Relaxed structures: CdHg3Zn2S6

One point defect at a time was put into CdHg3Zn2S6: Cd-on-Zn antisite (site 1 of 2); Hg vacancy (site 1 of 3). The perfect cell has 36 atoms. Its lattice was held, and the atoms relaxed.

CdHg3Zn2S6 (Cm), relaxed in PBEsol (Quantum ESPRESSO):
{"group": "Cm", "cell": {"a": 6.952, "b": 4.014, "c": 20.029, "beta": 96.64}, "sites": [["Cd", "2a", 0.3331, 0.5, 0.4992], ["Hg", "2a", 0.2244, 0, 0.6726], ["Hg", "2a", 0.4407, 0, 0.3225], ["Hg", "2a", 0.4992, 0.5, 0.9975], ["S", "2a", 0.0742, 0.5, 0.7222], ["S", "2a", 0.1822, 0, 0.5465], ["S", "2a", 0.1826, 0.5, 0.0475], ["S", "2a", 0.291, 0.5, 0.3733], ["S", "2a", 0.3987, 0, 0.1959], ["S", "2a", 0.4567, 0.5, 0.8707], ["Zn", "2a", 0.1126, 0.5, 0.8382], ["Zn", "2a", 0.2212, 0.5, 0.1636]]}

CdHg3Zn2S6 (Cm), relaxed in LDA (SIESTA):
{"group": "Cm", "cell": {"a": 6.901, "b": 3.984, "c": 19.913, "beta": 96.63}, "sites": [["Cd", "2a", 0.167, 0, 0.5009], ["Hg", "2a", 0.0006, 0, 0.0024], ["Hg", "2a", 0.0591, 0.5, 0.6769], ["Hg", "2a", 0.2757, 0.5, 0.3276], ["S", "2a", 0.0432, 0, 0.129], ["S", "2a", 0.1011, 0.5, 0.8035], ["S", "2a", 0.209, 0, 0.6264], ["S", "2a", 0.3175, 0, 0.9528], ["S", "2a", 0.318, 0.5, 0.454], ["S", "2a", 0.4259, 0, 0.2783], ["Zn", "2a", 0.2787, 0, 0.8364], ["Zn", "2a", 0.3875, 0, 0.162]]}

A neutral Cd-on-Zn antisite (site 1 of 2) in CdHg3Zn2S6 (Cm), 36-atom cell, relaxed in PBEsol (Quantum ESPRESSO):
36
Lattice="0 -6.9522 0 -6.0208 3.4761 0 2.0069 -1.1587 -19.8945" pbc="T T T"
S 0.001 -0.001 -18.964
S -2.006 -3.476 -18.901
S -4.014 -0.001 -18.901
Zn -2.007 -3.474 -16.602
Zn -4.016 -0.001 -16.602
Zn 0.002 -0.001 -16.65
S -4.02 -2.321 -15.988
S 0 -2.311 -15.988
S -2.001 1.155 -15.997
Hg -4.02 -2.32 -13.47
Hg -0.001 -2.31 -13.47
Hg -2.002 1.156 -13.485
S -2.008 -3.479 -12.487
S -4.011 0.002 -12.487
S -0.004 0.002 -12.472
Cd -2.007 -3.486 -9.987
Cd -4.006 0.005 -9.987
Cd -0.008 0.004 -9.972
S 0.01 -4.626 -9.059
S -2.009 -1.171 -9.059
S -4.021 2.321 -9.059
Hg 0.034 -4.614 -6.554
Hg -2.008 -1.198 -6.554
Hg -4.044 2.335 -6.553
S -2.005 1.157 -5.691
S -4.014 -2.318 -5.531
S 0.001 -2.317 -5.531
Zn -4.015 -2.317 -3.22
Zn -0.001 -2.317 -3.22
Cd -2.008 1.159 -3.197
S -2.008 -3.331 -2.515
S -4.141 -0.072 -2.515
S 0.124 -0.072 -2.514
Hg -2.007 -3.452 -0.003
Hg -4.034 -0.012 -0.003
Hg -5.998 3.463 -0.002

A neutral Cd-on-Zn antisite (site 1 of 2) in CdHg3Zn2S6 (Cm), 36-atom cell, relaxed in LDA (SIESTA):
36
Lattice="0 -6.9012 0 -5.9766 3.4506 0 1.9922 -1.1502 -19.7793" pbc="T T T"
S 0.002 -0.001 -18.864
S -1.992 -3.448 -18.791
S -3.987 -0.002 -18.791
Zn 0.004 -0.002 -16.558
Zn -1.991 -3.446 -16.498
Zn -3.988 -0.003 -16.498
S -3.992 -2.305 -15.88
S 0.001 -2.291 -15.88
S -1.984 1.146 -15.897
Hg -3.997 -2.304 -13.376
Hg -0.003 -2.288 -13.376
Hg -1.983 1.145 -13.402
S -1.995 -3.456 -12.414
S -3.981 0.005 -12.414
S -0.007 0.004 -12.383
Cd -1.993 -3.46 -9.938
Cd -3.977 0.005 -9.938
Cd -0.008 0.005 -9.905
S 0.01 -4.588 -9.017
S -1.998 -1.165 -9.017
S -3.989 2.303 -9.016
Hg 0.044 -4.571 -6.522
Hg -1.996 -1.203 -6.522
Hg -4.014 2.318 -6.52
S -1.984 1.145 -5.677
S -3.986 -2.304 -5.502
S 0.002 -2.297 -5.502
Zn -3.986 -2.3 -3.2
Zn -0.002 -2.299 -3.2
Cd -1.993 1.151 -3.208
S -1.994 -3.323 -2.498
S -4.096 -0.063 -2.498
S 0.109 -0.063 -2.495
Hg -1.995 -3.425 -0.002
Hg -4.008 -0.01 -0.002
Hg -5.95 3.435 0

A neutral Hg vacancy (site 1 of 3) in CdHg3Zn2S6 (Cm), 36-atom cell, relaxed in PBEsol (Quantum ESPRESSO):
35
Lattice="0 -6.9522 0 -6.0208 3.4761 0 2.0069 -1.1587 -19.8945" pbc="T T T"
Hg 0 -4.623 -19.889
Hg -1.998 -1.164 -19.889
Hg 1.996 -1.165 -19.889
S 0 -6.944 -18.891
S -2.014 -3.48 -18.891
S -4.007 -0.004 -18.89
Zn -1.968 -3.455 -16.499
Zn -4.05 0.021 -16.497
Zn 0.001 -0.044 -16.499
S -4.012 -2.318 -15.907
S 0.002 -2.318 -15.924
S -2.005 1.158 -15.907
Hg -4.015 -2.316 -13.239
Hg -2.009 1.16 -13.239
S -1.807 -3.359 -12.61
S -0.002 -0.232 -12.61
S -4.218 0.118 -12.612
Cd -1.997 -3.469 -10.124
Cd -4.026 0.007 -10.125
Cd -0.001 -0.012 -10.124
S -4.003 -4.627 -9.104
S -0.001 -4.648 -9.104
S -2.021 -1.151 -9.104
Hg -4.009 -4.634 -6.603
Hg 0.001 -4.64 -6.603
Hg -2.009 -1.157 -6.603
S -4.013 -2.318 -5.555
S 0.001 -2.318 -5.565
S -2.006 1.158 -5.555
Zn -4.013 -2.317 -3.232
Zn 0 -2.317 -3.24
Zn -2.007 1.158 -3.232
S -2.006 -3.476 -2.549
S -4.015 0 -2.549
S 0 -0.001 -2.549

A neutral Hg vacancy (site 1 of 3) in CdHg3Zn2S6 (Cm), 36-atom cell, relaxed in LDA (SIESTA):
35
Lattice="0 -6.9012 0 -5.9766 3.4506 0 1.9922 -1.1502 -19.7793" pbc="T T T"
Hg 0.001 -4.59 -19.759
Hg -1.984 -1.155 -19.759
Hg 1.983 -1.157 -19.759
S 0 -6.896 -18.757
S -1.997 -3.453 -18.757
S -3.98 -0.003 -18.755
Zn -1.949 -3.427 -16.374
Zn -4.025 0.023 -16.372
Zn 0.001 -0.049 -16.374
S -3.983 -2.301 -15.777
S -1.991 1.15 -15.777
S 0.001 -2.301 -15.725
Hg -3.986 -2.299 -13.135
Hg -1.994 1.151 -13.135
S -1.728 -3.296 -12.572
S -0.002 -0.306 -12.572
S -4.253 0.155 -12.574
Cd -1.975 -3.441 -10.109
Cd -4.003 0.011 -10.11
Cd 0 -0.02 -10.109
S -3.966 -4.59 -9.089
S 0 -4.622 -9.089
S -2.012 -1.139 -9.091
Hg -3.977 -4.597 -6.588
Hg 0 -4.609 -6.588
Hg -1.996 -1.148 -6.59
S 0.001 -2.301 -5.555
S -3.983 -2.3 -5.539
S -1.992 1.149 -5.539
Zn -3.984 -2.3 -3.216
Zn -0.001 -2.3 -3.228
Zn -1.992 1.149 -3.216
S -1.991 -3.45 -2.518
S -3.987 0.001 -2.518
S 0 -0.001 -2.518
